Relaxed structures: ZrNbCN

In ZrNbCN, every Zr atom was replaced by Ti, Mo or Hf. Each began in the structure of ZrNbCN, and the atoms and the lattice relaxed within its symmetry.

ZrNbCN (P4/mmm), relaxed in r2SCAN (VASP):
{"group": "P4/mmm", "cell": {"a": 3.236, "c": 4.498}, "sites": [["C", "1d", 0.5, 0.5, 0.5], ["N", "1a", 0, 0, 0], ["Nb", "1c", 0.5, 0.5, 0], ["Zr", "1b", 0, 0, 0.5]]}

TiNbCN (P4/mmm), relaxed in r2SCAN (VASP):
{"group": "P4/mmm", "cell": {"a": 3.086, "c": 4.381}, "sites": [["C", "1d", 0.5, 0.5, 0.5], ["N", "1a", 0, 0, 0], ["Nb", "1c", 0.5, 0.5, 0], ["Ti", "1b", 0, 0, 0.5]]}

MoNbCN (P4/mmm), unstable to distortion according to a learned potential, relaxed in r2SCAN (VASP):
{"group": "P4/mmm", "cell": {"a": 3.089, "c": 4.442}, "sites": [["C", "1d", 0.5, 0.5, 0.5], ["Mo", "1b", 0, 0, 0.5], ["N", "1a", 0, 0, 0], ["Nb", "1c", 0.5, 0.5, 0]]}

MoNbCN (P4/mmm), unstable to distortion according to a learned potential, relaxed in PBE (GPAW):
{"group": "P4/mmm", "cell": {"a": 3.09, "c": 4.439}, "sites": [["C", "1d", 0.5, 0.5, 0.5], ["Mo", "1b", 0, 0, 0.5], ["N", "1a", 0, 0, 0], ["Nb", "1c", 0.5, 0.5, 0]]}

HfNbCN (P4/mmm), relaxed in r2SCAN (VASP):
{"group": "P4/mmm", "cell": {"a": 3.206, "c": 4.468}, "sites": [["C", "1d", 0.5, 0.5, 0.5], ["Hf", "1b", 0, 0, 0.5], ["N", "1a", 0, 0, 0], ["Nb", "1c", 0.5, 0.5, 0]]}

HfNbCN (P4/mmm), relaxed in PBE (GPAW):
{"group": "P4/mmm", "cell": {"a": 3.215, "c": 4.488}, "sites": [["C", "1d", 0.5, 0.5, 0.5], ["Hf", "1b", 0, 0, 0.5], ["N", "1a", 0, 0, 0], ["Nb", "1c", 0.5, 0.5, 0]]}

TiNbCN (P4/mmm), held on the lattice of ZrNbCN, relaxed in r2SCAN (VASP):
{"group": "P4/mmm", "cell": {"a": 3.236, "c": 4.498}, "sites": [["C", "1d", 0.5, 0.5, 0.5], ["N", "1a", 0, 0, 0], ["Nb", "1c", 0.5, 0.5, 0], ["Ti", "1b", 0, 0, 0.5]]}

TiNbCN (P4/mmm), held on the lattice of ZrNbCN, relaxed in PBE (GPAW):
{"group": "P4/mmm", "cell": {"a": 3.23, "c": 4.498}, "sites": [["C", "1d", 0.5, 0.5, 0.5], ["N", "1a", 0, 0, 0], ["Nb", "1c", 0.5, 0.5, 0], ["Ti", "1b", 0, 0, 0.5]]}
